Relaxed structures: HfW2TiO8

Biaxial strain was applied to HfW2TiO8 in the (001) plane. Positive strain is tensile. Indices refer to the conventional cell of the ordered crystal (P2/m). The atoms and the rest of the lattice relaxed, so that the only stress is the imposed one.

HfW2TiO8 (P2/m), unstable to distortion according to a learned potential, relaxed in r2SCAN (VASP):
{"group": "P2/m", "cell": {"a": 4.81, "b": 2.956, "c": 9.629, "beta": 91.41}, "sites": [["Hf", "1g", 0.5, 0, 0.5], ["O", "2m", 0.1875, 0, 0.6476], ["O", "2m", 0.2193, 0, 0.1495], ["O", "2n", 0.2917, 0.5, 0.9017], ["O", "2n", 0.2969, 0.5, 0.3931], ["Ti", "1d", 0.5, 0, 0], ["W", "2n", 0.0045, 0.5, 0.7605]]}

HfW2TiO8 (P2/m), -2.4% biaxial strain in the (001) plane, relaxed in r2SCAN (VASP):
{"group": "P2/m", "cell": {"a": 4.694, "b": 2.884, "c": 9.92, "beta": 91.44}, "sites": [["Hf", "1g", 0.5, 0, 0.5], ["O", "2m", 0.2045, 0, 0.6534], ["O", "2m", 0.2357, 0, 0.1537], ["O", "2n", 0.2768, 0.5, 0.9061], ["O", "2n", 0.2822, 0.5, 0.3974], ["Ti", "1d", 0.5, 0, 0], ["W", "2n", 0.003, 0.5, 0.7606]]}

HfW2TiO8 (P2/m), -2.4% biaxial strain in the (001) plane, relaxed in PBEsol (VASP):
{"group": "P2/m", "cell": {"a": 4.697, "b": 2.858, "c": 9.923, "beta": 91.51}, "sites": [["Hf", "1g", 0.5, 0, 0.5], ["O", "2m", 0.2085, 0, 0.6545], ["O", "2m", 0.2327, 0, 0.1518], ["O", "2n", 0.2786, 0.5, 0.3967], ["O", "2n", 0.2788, 0.5, 0.9057], ["Ti", "1d", 0.5, 0, 0], ["W", "2n", 0.0032, 0.5, 0.7604]]}

HfW2TiO8 (P2/m), -1.2% biaxial strain in the (001) plane, relaxed in r2SCAN (VASP):
{"group": "P2/m", "cell": {"a": 4.752, "b": 2.92, "c": 9.781, "beta": 91.43}, "sites": [["Hf", "1g", 0.5, 0, 0.5], ["O", "2m", 0.1954, 0, 0.6504], ["O", "2m", 0.2275, 0, 0.1516], ["O", "2n", 0.2843, 0.5, 0.9039], ["O", "2n", 0.2901, 0.5, 0.3952], ["Ti", "1d", 0.5, 0, 0], ["W", "2n", 0.0037, 0.5, 0.7606]]}

HfW2TiO8 (P2/m), -1.2% biaxial strain in the (001) plane, relaxed in PBEsol (VASP):
{"group": "P2/m", "cell": {"a": 4.755, "b": 2.893, "c": 9.783, "beta": 91.49}, "sites": [["Hf", "1g", 0.5, 0, 0.5], ["O", "2m", 0.1986, 0, 0.6513], ["O", "2m", 0.225, 0, 0.1499], ["O", "2n", 0.2858, 0.5, 0.9036], ["O", "2n", 0.2872, 0.5, 0.3945], ["Ti", "1d", 0.5, 0, 0], ["W", "2n", 0.0037, 0.5, 0.7605]]}

HfW2TiO8 (P2/m), +1.2% biaxial strain in the (001) plane, relaxed in r2SCAN (VASP):
{"group": "P2/m", "cell": {"a": 4.867, "b": 2.991, "c": 9.476, "beta": 91.38}, "sites": [["Hf", "1g", 0.5, 0, 0.5], ["O", "2m", 0.1816, 0, 0.6455], ["O", "2m", 0.2121, 0, 0.1477], ["O", "2n", 0.2975, 0.5, 0.8999], ["O", "2n", 0.3019, 0.5, 0.3916], ["Ti", "1d", 0.5, 0, 0], ["W", "2n", 0.0053, 0.5, 0.7605]]}

HfW2TiO8 (P2/m), +1.2% biaxial strain in the (001) plane, relaxed in PBEsol (VASP):
{"group": "P2/m", "cell": {"a": 4.87, "b": 2.963, "c": 9.481, "beta": 91.42}, "sites": [["Hf", "1g", 0.5, 0, 0.5], ["O", "2m", 0.1837, 0, 0.6463], ["O", "2m", 0.2112, 0, 0.1467], ["O", "2n", 0.2974, 0.5, 0.9], ["O", "2n", 0.2994, 0.5, 0.3912], ["Ti", "1d", 0.5, 0, 0], ["W", "2n", 0.0049, 0.5, 0.7605]]}

HfW2TiO8 (P2/m), +2.4% biaxial strain in the (001) plane, relaxed in r2SCAN (VASP):
{"group": "P2/m", "cell": {"a": 4.925, "b": 3.026, "c": 9.315, "beta": 91.36}, "sites": [["Hf", "1g", 0.5, 0, 0.5], ["O", "2m", 0.1772, 0, 0.6441], ["O", "2m", 0.2053, 0, 0.1459], ["O", "2n", 0.3027, 0.5, 0.8983], ["O", "2n", 0.3056, 0.5, 0.3903], ["Ti", "1d", 0.5, 0, 0], ["W", "2n", 0.006, 0.5, 0.7605]]}

HfW2TiO8 (P2/m), +2.4% biaxial strain in the (001) plane, relaxed in PBEsol (VASP):
{"group": "P2/m", "cell": {"a": 4.928, "b": 2.998, "c": 9.312, "beta": 91.39}, "sites": [["Hf", "1g", 0.5, 0, 0.5], ["O", "2m", 0.1783, 0, 0.6443], ["O", "2m", 0.2046, 0, 0.1449], ["O", "2n", 0.3027, 0.5, 0.8982], ["O", "2n", 0.304, 0.5, 0.3897], ["Ti", "1d", 0.5, 0, 0], ["W", "2n", 0.0057, 0.5, 0.7606]]}

HfW2TiO8 (P2/m), +2.4% biaxial strain in the (001) plane, other dimensions held, relaxed in r2SCAN (VASP):
{"group": "P2/m", "cell": {"a": 4.925, "b": 3.026, "c": 9.632, "beta": 91.44}, "sites": [["Hf", "1g", 0.5, 0, 0.5], ["O", "2m", 0.1826, 0, 0.6479], ["O", "2m", 0.2108, 0, 0.1498], ["O", "2n", 0.2936, 0.5, 0.8996], ["O", "2n", 0.3012, 0.5, 0.3937], ["Ti", "1d", 0.5, 0, 0], ["W", "2n", 0.0063, 0.5, 0.7606]]}

HfW2TiO8 (P2/m), +2.4% biaxial strain in the (001) plane, other dimensions held, relaxed in PBEsol (VASP):
{"group": "P2/m", "cell": {"a": 4.928, "b": 2.998, "c": 9.632, "beta": 91.5}, "sites": [["Hf", "1g", 0.5, 0, 0.5], ["O", "2m", 0.1847, 0, 0.6484], ["O", "2m", 0.2094, 0, 0.1485], ["O", "2n", 0.2947, 0.5, 0.8998], ["O", "2n", 0.2992, 0.5, 0.3931], ["Ti", "1d", 0.5, 0, 0], ["W", "2n", 0.0059, 0.5, 0.7606]]}
